Computed properties of TaTiGe2 (Immm)

TaTiGe2 was derived from HfTiGe2 (Pmm2; itself made from TiSi by substitution) by replacing Hf by Ta.

How was it computed?
Structure relaxed by PBEsol in the program VASP. Also run on that structure: SCAN (GPAW). Relaxed separately: the machine-learned potential MACE-MPA-0.

Computing times, on virtual CPUs of a shared server
Method | k-points | One run
PBEsol (VASP) | 11×5×8 | not given
SCAN (GPAW) | 11×5×8 | 5.1 min on 6 CPUs
MACE-MPA-0 | n/a | under 1 s on 1 CPU
One run is the wall time to compute the 8-atom cell from scratch, at fixed geometry with those k-points, plus any analysis of its bands, orbitals and charges, which differs between methods.

A machine-learned potential finds that this structure, once disturbed, distorts and gains at least 8 meV per atom. The density of states is a broadened average over interpolated bands, and can be 20% or more from the value at the Fermi level itself.

Where are the atoms?
The crystal is orthorhombic (Immm). Its 8-atom cell in POSCAR format:
TaTiGe2
1.0
3.6054 0 0
0 7.56 0
0 0 4.6855
Ti Ge Ta
2 4 2
Direct
0 0.5 0.0508
0.5 0 0.5508
0 0.756 0.5508
0 0.244 0.5508
0.5 0.256 0.0508
0.5 0.744 0.0508
0.5 0.5 0.5508
0 0 0.0508

What is known of its stability?
At 0 K, MACE-MPA-0 finds it unstable, with imaginary vibration at the zone centre (down to 51i cm⁻¹).

What does the calculation predict?
Property | Method and value
Formation energy (eV/atom) | PBEsol gives −0.358, MACE-MPA-0 gives −0.293
Volume per atom (Å³) | PBEsol gives 15.96, MACE-MPA-0 gives 16.51
Bulk modulus (GPa) | MACE-MPA-0 gives 174
Density of states within 0.4 eV of E_F (states/eV per atom) | PBEsol gives 0.49, SCAN gives 0.44

It has no band gap in PBEsol, and the states at the Fermi level are mainly Ti d and Ta d.